Crystal record: LaTiSi (I41md)

LaTiSi was derived from LaAlSi (I41md) by replacing Al by Ti.

Structure relaxed by LDA in the program VASP. Also run on that structure: LAK (VASP). Relaxed separately: the machine-learned potential MACE-MPA-0.

Computing times, on virtual CPUs of a shared server
Method | k-points | One run
LDA (VASP) | 9×9×9 | 3.6 min on 1 CPU
LAK (VASP) | 9×9×9 | 35 min on 2 CPUs
MACE-MPA-0 | n/a | under 1 s on 1 CPU
One run is the wall time to compute the 6-atom cell from scratch, at fixed geometry with those k-points, plus any analysis of its bands, orbitals and charges, which differs between methods.

The density of states is a broadened average over interpolated bands, and can be 20% or more from the value at the Fermi level itself.

Property | LDA | MACE-MPA-0 | LAK
Formation energy (eV/atom) | −0.266 | −0.319 | n/a
Volume per atom (Å³) | 22.54 | 23.95 | n/a
Bulk modulus (GPa) | n/a | 72 | n/a
Density of states at E_F (states/eV per atom) | 1.50 | n/a | 1.23

It has no band gap in LDA, and the states at the Fermi level are mainly Ti d.

At 0 K, MACE-MPA-0 finds it unstable, with imaginary vibration in a supercell of 24 atoms (down to 76i cm⁻¹).

The crystal is tetragonal, I41md (No. 109), with a = 4.202 Å, c = 15.321 Å. Its sites are Ti 4a (0, 0, 0.7922); Si 4a (0, 0, 0.9562); La 4a (0, 0, 0.3766).